Relaxed structures: Ba2Ca2ZnCd

In Ba2Ca2ZnCd, every Cd atom was replaced by Li or Cu. Each began in the structure of Ba2Ca2ZnCd, and the atoms and the lattice relaxed within its symmetry.

Ba2Ca2ZnCd (started in Amm2), relaxed in r2SCAN (VASP):
{"group": "Pm", "cell": {"a": 4.485, "b": 4.635, "c": 12.091, "beta": 100.66}, "sites": [["Ba", "1a", 0.1819, 0, 0.3629], ["Ba", "1b", 0.8222, 0.5, 0.6439], ["Ca", "1a", 0.4341, 0, 0.8682], ["Ca", "1b", 0.5631, 0.5, 0.1267], ["Cd", "1a", 0.0322, 0, 0.0649], ["Zn", "1b", 0.9664, 0.5, 0.9334]]}

Ba2Ca2ZnCd (started in Amm2), relaxed in LDA (SIESTA) (doubtful: it relaxed to a cell whose proportions differ from the given one's by over 8%):
{"group": "Pm", "cell": {"a": 4.099, "b": 4.673, "c": 10.511, "beta": 101.21}, "sites": [["Ba", "1a", 0.8072, 0, 0.6173], ["Ba", "1b", 0.1979, 0.5, 0.3919], ["Ca", "1a", 0.575, 0, 0.1498], ["Ca", "1b", 0.4216, 0.5, 0.8441], ["Cd", "1b", 0.0338, 0.5, 0.0684], ["Zn", "1a", 0.9644, 0, 0.9286]]}

Ba2Ca2LiZn (started in Amm2), relaxed in r2SCAN (VASP):
{"group": "Pm", "cell": {"a": 4.472, "b": 4.608, "c": 12.175, "beta": 100.57}, "sites": [["Ba", "1a", 0.8216, 0, 0.6449], ["Ba", "1b", 0.1825, 0.5, 0.367], ["Ca", "1a", 0.5644, 0, 0.1284], ["Ca", "1b", 0.4326, 0.5, 0.8649], ["Li", "1b", 0.0316, 0.5, 0.0608], ["Zn", "1a", 0.9672, 0, 0.9338]]}

Ba2Ca2LiZn (started in Amm2), relaxed in LDA (SIESTA) (doubtful: it relaxed to a cell whose proportions differ from the given one's by over 8%):
{"group": "Pm", "cell": {"a": 4.213, "b": 4.578, "c": 10.44, "beta": 101.65}, "sites": [["Ba", "1a", 0.1949, 0, 0.3908], ["Ba", "1b", 0.8099, 0.5, 0.6196], ["Ca", "1a", 0.4223, 0, 0.8443], ["Ca", "1b", 0.575, 0.5, 0.15], ["Li", "1a", 0.0317, 0, 0.0624], ["Zn", "1b", 0.9663, 0.5, 0.9328]]}

Ba2Ca2ZnCu (started in Amm2), relaxed in r2SCAN (VASP):
{"group": "Pm", "cell": {"a": 4.35, "b": 4.419, "c": 12.015, "beta": 100.36}, "sites": [["Ba", "1a", 0.8205, 0, 0.6421], ["Ba", "1b", 0.1765, 0.5, 0.3529], ["Ca", "1a", 0.5634, 0, 0.1268], ["Ca", "1b", 0.439, 0.5, 0.8777], ["Cu", "1b", 0.0278, 0.5, 0.0556], ["Zn", "1a", 0.9727, 0, 0.9448]]}

Ba2Ca2ZnCu (started in Amm2), relaxed in LDA (SIESTA) (doubtful: it relaxed to a cell whose proportions differ from the given one's by over 8%):
{"group": "Pm", "cell": {"a": 4.178, "b": 4.375, "c": 10.289, "beta": 101.69}, "sites": [["Ba", "1a", 0.8077, 0, 0.617], ["Ba", "1b", 0.1893, 0.5, 0.3783], ["Ca", "1a", 0.5738, 0, 0.1474], ["Ca", "1b", 0.4285, 0.5, 0.8569], ["Cu", "1b", 0.0301, 0.5, 0.0596], ["Zn", "1a", 0.9706, 0, 0.9409]]}

Ba2Ca2ZnCu (Pm), held on the lattice of Ba2Ca2ZnCd, relaxed in PBEsol (GPAW):
{"group": "Pm", "cell": {"a": 4.482, "b": 4.459, "c": 11.753, "beta": 100.98}, "sites": [["Ba", "1a", 0.1759, 0, 0.3526], ["Ba", "1b", 0.8214, 0.5, 0.6418], ["Ca", "1a", 0.4392, 0, 0.8784], ["Ca", "1b", 0.5635, 0.5, 0.1272], ["Cu", "1a", 0.027, 0, 0.0542], ["Zn", "1b", 0.9729, 0.5, 0.9458]]}
